SrLuSb (I4/mmm)

SrLuSb was derived from SrScSb (I4/mmm) by replacing Sc by Lu.

Method
Our DFT code relaxed the cell in r2SCAN, with our DFT code's soft PAW datasets, plane waves to 500 eV, Gaussian smearing of 0.1 eV. That geometry also served for PBEsol+SOC (VASP). A copy was also relaxed with the hybrid HSE06 (our DFT code) and PBEsol (our DFT code).

Computing times, on virtual CPUs of a shared AMD EPYC server
Method | k-points | One run
r2SCAN (our DFT code) | 8×8×8 | 69 s on 1 CPU
PBEsol (our DFT code) | 8×8×8 | 37 s on 1 CPU
PBEsol+SOC (VASP) | 8×8×8 | not given
revTPSS (VASP) | 8×8×8 | not given
HSE06 (our DFT code) | 7×7×7 | 52 s on 8 CPUs
One run is the wall time to compute the 6-atom cell from scratch, at fixed geometry with those k-points, plus any analysis of its bands, orbitals and charges, which differs between methods.

HSE06 tends to make a metal's bands too wide and its moments too large, so a GGA is often nearer to measurement. The density of states is a broadened average over interpolated bands, and can be 20% or more from the value at the Fermi level itself.

Structure
The crystal is tetragonal (I4/mmm). Its primitive cell in fractional coordinates:
a, b, c = 4.742, 4.742, 9.171 Å; α, β, γ = 104.98°, 75.02°, 90°
Lu 0.5 0 0
Lu 0 0.5 0
Sr 0.1734 0.8266 0.6533
Sr 0.8266 0.1734 0.3467
Sb 0.3756 0.6244 0.2487
Sb 0.6244 0.3756 0.7513

Properties
Property | r2SCAN | HSE06 | PBEsol | PBEsol+SOC
Formation energy (eV/atom) | −0.936 | −0.893 | −0.811 | n/a
Volume per atom (Å³) | 31.99 | 32.29 | 30.81 | n/a
Bulk modulus (GPa) | n/a | 44 | 45 | n/a
Density of states at E_F (states/eV per atom) | 0.98 | 0.90 | 1.09 | 1.08
Shear modulus (GPa) | n/a | 27 | 26 | n/a
Debye temperature from elasticity (K) | n/a | 211 | 206 | n/a
Highest phonon at Γ (cm⁻¹) | 129 | 128 | 130 | n/a

It has no band gap in r2SCAN, and the states at the Fermi level are mainly Lu d. It has none in HSE06 either.

Stability
At 0 K, r2SCAN finds no imaginary vibration at the zone centre, though the machine-learned potential MACE-MPA-0 finds it unstable, with imaginary vibration in a supercell of 24 atoms (down to 30i cm⁻¹).